Crystal record: MnVP2 (P-3m1)

The starting structure is that of CrAs (P6_3/mmc), with Cr replaced by equal parts of V and Mn and As replaced by P in one ordered arrangement.

VASP relaxed the cell in PBEsol, with PBE PAW potentials (P, V_sv, Mn_pv), a 500 eV cutoff, Gaussian smearing of 0.1 eV. That geometry also served for r2SCAN (VASP). A copy was also relaxed with the machine-learned potential PET-OMat-S.

Computing times, on virtual CPUs of a shared server
Method | k-points | One run
PBEsol (VASP) | 15×15×7 | 4.7 min on 2 CPUs
r2SCAN (VASP) | 15×15×7 | 31 min on 2 CPUs
PET-OMat-S | n/a | under 1 s on 1 CPU
One run is the wall time to compute the 4-atom cell from scratch, at fixed geometry with those k-points, plus any analysis of its bands, orbitals and charges, which differs between methods.

A machine-learned potential finds that this structure, once disturbed, distorts and gains at least 37 meV per atom. The density of states is a broadened average over interpolated bands, and can be 20% or more from the value at the Fermi level itself. The formation energy's elemental references include antiferromagnetic fcc Mn and orthorhombic P. The Fermi velocity is from interpolated bands, which at times puts it 10 to 20% too low. The spins were started parallel, and another order may lie lower.

The crystal is trigonal (P-3m1). Its primitive cell in POSCAR format:
MnVP2
1.0
3.1164 0 0
-1.5582 2.6989 0
0 0 5.9028
P V Mn
2 1 1
Direct
0.3333 0.6667 0.2386
0.6667 0.3333 0.7614
0 0 0.5
0 0 0

At 0 K, PET-OMat-S finds it unstable, with imaginary vibration in a supercell of 16 atoms (down to 57i cm⁻¹).

Property | PBEsol | PET-OMat-S | r2SCAN
Formation energy (eV/atom) | −0.749 | −0.670 | n/a
Spin moment per atom (μB) | 0.30 | n/a | 0.43
Volume per atom (Å³) | 12.41 | 12.77 | n/a
Bulk modulus (GPa) | n/a | 146 | n/a
Density of states at E_F (states/eV per atom) | 0.73 | n/a | 0.50
Mean Fermi velocity (10⁵ m/s) | 2.5 | n/a | 3.1

It has no band gap in PBEsol, and the states at the Fermi level are mainly Mn d and V d.